Relaxed structures: IrNiGaBi

Films of IrNiGaBi were cut with (010) or (100) faces. Each has the bulk's composition, and bare surfaces. Indices refer to the conventional cell of the ordered crystal (Pmn21). On the hexagonal axes of the simpler crystal in which Ni and Ir aren't told apart, (010) is of the type {0001} and (100) is of the type {11-20}. The in-plane lattice was held at the bulk's, and all atoms relaxed.

The (010) surface of IrNiGaBi (Pmn21), 10.5 Å film, relaxed in r2SCAN (VASP):
16
Lattice="6.8836 0 0 0 3.9391 0 0 0 23.2782" pbc="T T F"
Bi 6.193 0 7.442
Ni 3.549 1.97 7.908
Ir 2.004 0 8.003
Ga 1.163 1.97 9.202
Ga 4.029 0 9.403
Ir 5.557 1.97 9.594
Ni 1.976 0 10.618
Bi 6.506 0 11.445
Bi 3.065 1.97 11.833
Ni 5.417 1.97 12.66
Ir 2.116 0 13.684
Ga 0.587 1.97 13.875
Ga 4.604 0 14.076
Ir 5.445 1.97 15.275
Ni 0.107 0 15.37
Bi 2.751 1.97 15.836

The (010) surface of IrNiGaBi (Pmn21), 10.5 Å film, relaxed in PBEsol (VASP):
16
Lattice="6.8623 0 0 0 3.9143 0 0 0 23.2782" pbc="T T F"
Bi 6.156 0 7.504
Ni 3.57 1.957 7.93
Ir 2.016 0 7.989
Ga 1.167 1.957 9.211
Ga 4 0 9.441
Ir 5.543 1.957 9.651
Ni 1.942 0 10.609
Bi 6.485 0 11.476
Bi 3.054 1.957 11.802
Ni 5.373 1.957 12.669
Ir 2.112 0 13.627
Ga 0.569 1.957 13.838
Ga 4.598 0 14.067
Ni 0.139 0 15.348
Ir 5.447 1.957 15.289
Bi 2.725 1.957 15.774
